Relaxed structures: Ga3Al2As3Sb2

Films of Ga3Al2As3Sb2 with (100) faces were cut to different thicknesses. Each has the bulk's composition, and bare surfaces. Indices refer to the conventional cell of the ordered crystal (I-4m2). The in-plane lattice was held at the bulk's, and all atoms relaxed.

The (100) surface of Ga3Al2As3Sb2 (I-4m2), 4.2 Å film, relaxed in PBE (VASP):
20
Lattice="4.2042 0 0 0 29.6184 0 0 0 15.1007" pbc="T T F"
As 0 22.014 5.944
Sb 0 9.775 6.077
Sb 0 4.531 6.168
As 0 16.157 6.489
As 0 27.771 6.609
Al 2.102 21.186 7.026
Ga 2.102 3.324 7.202
Ga 2.102 15.087 7.305
Al 2.102 8.871 7.419
Ga 2.102 26.78 7.532
Ga 0 11.97 7.568
Al 0 23.681 7.682
Ga 0 0.278 7.796
Ga 0 18.133 7.899
Al 0 6.377 8.075
As 2.102 12.962 8.492
As 2.102 1.347 8.611
Sb 2.102 19.34 8.933
Sb 2.102 24.584 9.024
As 2.102 7.205 9.157

The (100) surface of Ga3Al2As3Sb2 (I-4m2), 6.3 Å film, relaxed in PBE (VASP):
30
Lattice="4.2042 0 0 0 29.6184 0 0 0 17.2013" pbc="T T F"
Sb 0 4.516 6.145
Sb 0 10.387 6.127
As 0 16.122 6.323
As 0 22.231 6.329
As 0 28.363 6.326
Ga 2.102 3.152 6.943
Al 2.102 9.015 6.937
Ga 2.102 14.9 6.935
Ga 2.102 27.126 6.907
Al 2.102 21.069 6.975
As 2.102 1.306 8.601
Al 0 5.738 8.601
As 2.102 7.184 8.601
Ga 0 11.574 8.601
As 2.102 13.053 8.601
Ga 0 17.181 8.601
Sb 2.102 18.924 8.601
Al 0 23.277 8.601
Sb 2.102 25.032 8.601
Ga 0 29.458 8.601
Al 2.102 21.069 10.227
Ga 2.102 3.152 10.258
Al 2.102 9.015 10.264
Ga 2.102 14.9 10.266
Ga 2.102 27.126 10.294
As 0 16.122 10.879
As 0 22.231 10.872
As 0 28.363 10.875
Sb 0 4.516 11.056
Sb 0 10.387 11.075

The (100) surface of Ga3Al2As3Sb2 (I-4m2), 8.4 Å film, relaxed in PBE (VASP):
40
Lattice="4.2042 0 0 0 29.6184 0 0 0 19.302" pbc="T T F"
As 0 22.305 6.01
As 0 16.014 6.144
Sb 0 10.242 6.284
Sb 0 4.508 6.415
As 0 28.524 6.358
Al 2.102 21.149 6.661
Ga 2.102 14.906 6.939
Ga 2.102 27.279 6.899
Ga 2.102 3.211 7.334
Al 2.102 9.02 7.321
Ga 0 17.42 8.208
Al 0 23.467 8.206
Sb 2.102 19.054 8.296
Sb 2.102 25.102 8.422
Ga 0 11.721 8.552
Ga 0 29.538 8.648
As 2.102 13.15 8.667
Al 0 5.829 8.781
As 2.102 1.324 8.912
As 2.102 7.23 9.006
As 0 22.039 10.296
As 0 16.133 10.39
Al 2.102 20.638 10.521
As 0 27.959 10.635
Ga 2.102 14.729 10.654
Ga 2.102 26.531 10.75
Sb 0 10.293 10.88
Sb 0 4.244 11.006
Ga 2.102 2.611 11.094
Al 2.102 8.658 11.096
Ga 0 18.02 11.968
Al 0 23.829 11.981
Ga 0 0.097 12.363
Ga 0 12.47 12.403
Al 0 6.34 12.641
As 2.102 13.715 12.944
Sb 2.102 19.317 12.887
Sb 2.102 25.051 13.018
As 2.102 1.205 13.158
As 2.102 7.496 13.292
